Relaxed structures: TiNb2N3

Shear strain was applied to TiNb2N3 between [110] and [001]. The strain is the decrease of the right angle between them, in hundredths of a radian. Indices refer to the conventional cell of the ordered crystal (P4/mmm). On the cubic axes of the simpler crystal in which Nb and Ti aren't told apart, [001] is of the type <100> and [110] is of the type <100>. Only the atoms relaxed in the strained cells.

TiNb2N3 (P4/mmm), unstable to distortion according to a learned potential, relaxed in PBEsol (VASP):
{"group": "P4/mmm", "cell": {"a": 3.062, "c": 12.972}, "sites": [["N", "1a", 0, 0, 0], ["N", "1d", 0.5, 0.5, 0.5], ["N", "2g", 0, 0, 0.3339], ["N", "2h", 0.5, 0.5, 0.1715], ["Nb", "1b", 0, 0, 0.5], ["Nb", "1c", 0.5, 0.5, 0], ["Nb", "2g", 0, 0, 0.1693], ["Ti", "2h", 0.5, 0.5, 0.336]]}

TiNb2N3 (P4/mmm), unstable to distortion according to a learned potential, relaxed in r2SCAN (VASP):
{"group": "P4/mmm", "cell": {"a": 3.105, "c": 13.15}, "sites": [["N", "1a", 0, 0, 0], ["N", "1d", 0.5, 0.5, 0.5], ["N", "2g", 0, 0, 0.3337], ["N", "2h", 0.5, 0.5, 0.173], ["Nb", "1b", 0, 0, 0.5], ["Nb", "1c", 0.5, 0.5, 0], ["Nb", "2g", 0, 0, 0.1689], ["Ti", "2h", 0.5, 0.5, 0.337]]}

TiNb2N3 (P4/mmm), +2.25% shear strain between [110] and [001], relaxed in PBEsol (VASP):
{"group": "C2/m", "cell": {"a": 4.331, "b": 4.331, "c": 12.973, "beta": 91.29}, "sites": [["N", "2a", 0, 0, 0], ["N", "2d", 0, 0.5, 0.5], ["N", "4i", 0.0013, 0, 0.666], ["N", "4i", 0.0033, 0.5, 0.8286], ["Nb", "2b", 0, 0.5, 0], ["Nb", "2c", 0, 0, 0.5], ["Nb", "4i", 0.003, 0, 0.8306], ["Ti", "4i", 0.001, 0.5, 0.6641]]}

TiNb2N3 (P4/mmm), +3.38% shear strain between [110] and [001], relaxed in PBEsol (VASP):
{"group": "C2/m", "cell": {"a": 4.331, "b": 4.331, "c": 12.974, "beta": 91.94}, "sites": [["N", "2a", 0, 0, 0], ["N", "2d", 0, 0.5, 0.5], ["N", "4i", 0.002, 0, 0.666], ["N", "4i", 0.0053, 0.5, 0.8286], ["Nb", "2b", 0, 0.5, 0], ["Nb", "2c", 0, 0, 0.5], ["Nb", "4i", 0.0048, 0, 0.8305], ["Ti", "4i", 0.0017, 0.5, 0.6642]]}

TiNb2N3 (P4/mmm), +3.38% shear strain between [110] and [001], relaxed in r2SCAN (VASP):
{"group": "C2/m", "cell": {"a": 4.392, "b": 4.392, "c": 13.149, "beta": 91.94}, "sites": [["N", "2a", 0, 0, 0], ["N", "2d", 0, 0.5, 0.5], ["N", "4i", 0.0019, 0, 0.6662], ["N", "4i", 0.0081, 0.5, 0.827], ["Nb", "2b", 0, 0.5, 0], ["Nb", "2c", 0, 0, 0.5], ["Nb", "4i", 0.0075, 0, 0.831], ["Ti", "4i", 0.0013, 0.5, 0.6631]]}
